Relaxed structures: Co3PdPt2

In Co3PdPt2, the spins of the Co atoms were started parallel, alternating in sign from one plane of Co to the next, or absent. Indices refer to the conventional cell of the ordered crystal (Amm2). The atoms, the lattice and the sizes of the moments relaxed in each state.

Co3PdPt2 (Amm2), spins ferromagnetic, relaxed in PBEsol:
{"group": "Amm2", "cell": {"a": 4.242, "b": 2.667, "c": 13.654}, "sites": [["Co", "2a", 0, 0, 0.7796], ["Co", "2b", 0.5, 0, 0.5507], ["Co", "2b", 0.5, 0, 0.8925], ["Pd", "2a", 0, 0, 0.1112], ["Pt", "2a", 0, 0, 0.4383], ["Pt", "2b", 0.5, 0, 0.2277]]}

Co3PdPt2 (Amm2), spins alternating (010) planes, relaxed in PBEsol:
{"group": "Amm2", "cell": {"a": 4.253, "b": 2.661, "c": 13.662}, "sites": [["Co", "2a", 0, 0, 0.2209], ["Co", "2b", 0.5, 0, 0.1099], ["Co", "2b", 0.5, 0, 0.4459], ["Pd", "2a", 0, 0, 0.8888], ["Pt", "2a", 0, 0, 0.562], ["Pt", "2b", 0.5, 0, 0.7726]]}

Co3PdPt2 (Amm2), spins alternating (110) planes, relaxed in PBEsol:
{"group": "Amm2", "cell": {"a": 4.264, "b": 2.643, "c": 13.695}, "sites": [["Co", "2a", 0, 0, 0.2211], ["Co", "2b", 0.5, 0, 0.1086], ["Co", "2b", 0.5, 0, 0.4475], ["Pd", "2a", 0, 0, 0.8889], ["Pt", "2a", 0, 0, 0.562], ["Pt", "2b", 0.5, 0, 0.772]]}

Co3PdPt2 (Amm2), no spin, relaxed in PBEsol:
{"group": "Amm2", "cell": {"a": 4.245, "b": 2.638, "c": 13.435}, "sites": [["Co", "2a", 0, 0, 0.7779], ["Co", "2b", 0.5, 0, 0.5499], ["Co", "2b", 0.5, 0, 0.8949], ["Pd", "2a", 0, 0, 0.1113], ["Pt", "2a", 0, 0, 0.4369], ["Pt", "2b", 0.5, 0, 0.2291]]}
